Monoclinic SnCdTeSe from first principles

This crystal was derived from SnGeTe2 (Pm; itself made from GeTe by substitution) by replacing 50% of the Te by Se in an ordered pattern, then replacing Ge by Cd.

Structure relaxed by PBE in the program VASP. Relaxed separately: the machine-learned potential PET-OMAD-S.

Computing times, on virtual CPUs of a shared server
Method | k-points | One run
PBE (VASP) | 7×7×6 | 3.6 min on 8 CPUs
r2SCAN (VASP) | 7×7×6 | 6.6 min on 12 CPUs
PET-OMAD-S | n/a | under 1 s on 1 CPU
One run is the wall time to compute the 8-atom cell from scratch, at fixed geometry with those k-points, plus any analysis of its bands, orbitals and charges, which differs between methods.

The density of states is a broadened average over interpolated bands, and can be 20% or more from the value at the Fermi level itself.

The crystal is monoclinic (C2). Its primitive cell in extended XYZ format, in Å:
8
Lattice="-4.3764 4.3497 -0.1544 -4.3761 -4.3502 -0.147 4.1687 -0.0055 6.1765" pbc="T T T"
Cd -0.288 -0.147 5.86
Cd -4.464 -4.209 -0.113
Sn -2.243 -2.29 2.988
Sn -2.235 2.285 2.764
Se 0.17 -0.003 2.959
Se -2.235 -2.181 5.894
Te -4.257 -0.003 2.806
Te -2.237 2.169 5.891

At 0 K, local-orbital PBE in the program CP2K finds no imaginary vibration at the zone centre.

Property | PBE | PET-OMAD-S
Formation energy (eV/atom) | −0.352 | −0.349
Volume per atom (Å³) | 28.71 | 26.60
Bulk modulus (GPa) | n/a | 44
Density of states at E_F (states/eV per atom) | 0.21 | n/a
Shear modulus (GPa) | n/a | 16
Highest phonon at Γ (cm⁻¹) | n/a | 134

It has no band gap in PBE.